In3AlTe6 (Cm)

This crystal was derived from In3AlSe6 (Cm; itself made from In2Se3 by substitution) by replacing Se by Te.

r2SCAN+D3(BJ): meta-GGA DFT (our DFT code), gave the structure
HSE06+D3(BJ): hybrid DFT (VASP), relaxed for itself
rVV10: plane-wave DFT (our DFT code), relaxed for itself
LDA: plane-wave DFT (VASP), relaxed for itself

Computing times, on virtual CPUs of a shared AMD EPYC server
Method | k-points | One run
r2SCAN+D3(BJ) (our DFT code) | 8×8×2 | 3.1 min on 1 CPU
rVV10 (our DFT code) | 8×8×2 | 2 min on 1 CPU
LDA (VASP) | 8×8×2 | not given
r2SCAN+D4 (our DFT code) | 8×8×2 | 2.5 min on 1 CPU
HSE06+D3(BJ) (VASP) | 4×4×1 | not given
One run is the wall time to compute the 10-atom cell from scratch, at fixed geometry with those k-points, plus any analysis of its bands, orbitals and charges, which differs between methods. Semilocal runs correct the energies, forces and stresses of HSE06+D3(BJ) (VASP) for a coarse k-mesh, and a single run's time leaves them out.

Spin-orbit coupling is left out of the properties listed below, though the crystal holds Te. HSE06+D3(BJ) (VASP): In tests on layered crystals, this functional made a layer's own lattice about 1% too small, and put the layers about 3% too close. The HSE06+D3(BJ) k-mesh is coarse, which can put its gap about 0.05 eV off. The density of states is a broadened average over interpolated bands, and can be 20% or more from the value at the Fermi level itself.

The crystal is monoclinic (Cm). Its primitive cell in POSCAR format:
In3AlTe6
1.0
3.6986 -2.1141 -0.2305
3.6986 2.1141 -0.2305
-1.3002 0 20.9842
Al Te In
1 6 3
Direct
0.8076 0.8076 0.8894
0.8533 0.8533 0.011
0.5751 0.5751 0.1701
0.2808 0.2808 0.3304
0.0771 0.0771 0.4995
0.7274 0.7274 0.6683
0.4561 0.4561 0.8343
0.6293 0.6293 0.4006
0.2178 0.2178 0.0984
0.3754 0.3754 0.598

Property | r2SCAN+D3(BJ) | HSE06+D3(BJ) | rVV10 | LDA
Band gap (eV) | 0.15 | 0.23 | 0.00 | 0.00
Formation energy (eV/atom) | −0.402 | −0.350 | −0.255 | n/a
Volume per atom (Å³) | 32.69 | 30.58 | 33.87 | 30.62
Density of states at E_F (states/eV per atom) | n/a | n/a | 0.23 | 0.32
Highest phonon at Γ (cm⁻¹) | 380 | n/a | 348 | n/a

SCAN+rVV10 in the program VASP has no result, as its relaxation didn't settle in 14 steps.

At 0 K, r2SCAN+D3(BJ) finds a vibration that is very soft or unstable.